Cubic LiBa2O6Br from first principles

This crystal was modelled from NaBa2O6I (Fm-3m) by replacing I by Br, then replacing Na by Li.

PBEsol: plane-wave DFT (VASP), gave the structure
PBE0: hybrid DFT (Quantum ESPRESSO), at the PBEsol geometry
MACE-MPA-0: machine-learned potential, relaxed for itself
r2SCAN+D3(BJ): meta-GGA DFT (GPAW), at the PBEsol geometry

Computing times, on virtual CPUs of a shared Intel Xeon server
Method | k-points | One run
PBEsol (VASP) | 6×6×6 | not given
r2SCAN+D3(BJ) (GPAW) | 6×6×6 | 2.6 min on 4 CPUs
PBE0 (Quantum ESPRESSO) | 3×3×3 | not given
MACE-MPA-0 | n/a | under 1 s on 1 CPU
One run is the wall time to compute the 10-atom cell from scratch, at fixed geometry with those k-points, plus any analysis of its bands, orbitals and charges, which differs between methods.

The formation energy's elemental references include the Br2 molecule.

The crystal is cubic (Fm-3m). Its primitive cell in POSCAR format:
LiBa2O6Br
1.0
0 4.004 4.004
4.004 0 4.004
4.004 4.004 0
O Li Br Ba
6 1 1 2
Direct
0.7734 0.7734 0.2266
0.2266 0.7734 0.2266
0.7734 0.2266 0.2266
0.2266 0.2266 0.7734
0.7734 0.2266 0.7734
0.2266 0.7734 0.7734
0.5 0.5 0.5
0 0 0
0.75 0.75 0.75
0.25 0.25 0.25

Li has 6 O at 2.19 Å; Br has 6 O at 1.81 Å.

Property | Method and value
Band gap (eV) | PBEsol gives 0.58, PBE0 gives 2.99, r2SCAN+D3(BJ) gives 1.11
Formation energy (eV/atom) | PBEsol gives −1.596, MACE-MPA-0 gives −1.537
Volume per atom (Å³) | PBEsol gives 12.84, MACE-MPA-0 gives 13.59
Bulk modulus (GPa) | PBEsol gives 91, MACE-MPA-0 gives 84
Harmonic-mean electron mass (m_e) | PBEsol gives 0.481
Shear modulus (GPa) | PBEsol gives 48, MACE-MPA-0 gives 43
Debye temperature from elasticity (K) | PBEsol gives 404, MACE-MPA-0 gives 387

In PBEsol the gap is direct; the valence edge is mainly O p; the conduction edge is mainly O p. In Quantum ESPRESSO, PBEsol gives a band gap of 0.49 eV.

At 0 K, PBEsol finds no imaginary vibration at the zone centre.